Tetragonal Hf2Pt2AlBi from first principles

This crystal was built from Zr2Pt2AlBi (I-42d) by replacing Zr by Hf.

Method
r2SCAN: meta-GGA DFT (VASP), gave the structure
HSE06: hybrid DFT (VASP), at the r2SCAN geometry
PBEsol: plane-wave DFT (VASP), relaxed for itself

Computing times, on virtual CPUs of a shared Intel Xeon server
Method | k-points | One run
r2SCAN (VASP) | 6×6×6 | not given
r2SCAN (GPAW) | 6×6×6 | 12 min on 8 CPUs
PBEsol (VASP) | 6×6×6 | not given
mBJ (VASP) | 6×6×6 | not given
HLE17 (VASP) | 6×6×6 | not given
r2SCANh (VASP) | 3×3×3 | not given
HSE06 (VASP) | 3×3×3 | not given
One run is the wall time to compute the 12-atom cell from scratch, at fixed geometry with those k-points, plus any analysis of its bands, orbitals and charges, which differs between methods.

Spin-orbit coupling is left out of the properties listed below, though the crystal holds Bi and Pt.

Structure
The crystal is tetragonal (I-42d). Its primitive cell in POSCAR format:
Hf2Pt2AlBi
1.0
-3.1635 3.1635 6.3069
3.1635 -3.1635 6.3069
3.1635 3.1635 -6.3069
Al Hf Pt Bi
2 4 4 2
Direct
0.75 0.25 0.5
0 0 0
0.9949 0.4949 0.5
0.5051 0.0051 0.5
0.7551 0.7551 0
0.2449 0.2449 0
0.6455 0.625 0.5205
0.375 0.8955 0.0205
0.1045 0.125 0.4795
0.875 0.3545 0.9795
0.25 0.75 0.5
0.5 0.5 0

Properties
Property | r2SCAN | HSE06 | PBEsol
Band gap (eV) | 0.98 | 1.16 | 0.86
Formation energy (eV/atom) | −0.982 | n/a | −0.869
Volume per atom (Å³) | 21.04 | n/a | 20.72
Harmonic-mean electron mass (m_e) | 0.635 | n/a | 0.623
Harmonic-mean hole mass (m_e) | 0.48 | n/a | 0.53

In r2SCAN the gap is direct; the valence edge is mainly Hf d and Pt p; the conduction edge is mainly Pt d and Hf d.

Stability
At 0 K, the machine-learned potential PET-MAD-S 1.6 finds no imaginary vibration at the zone centre.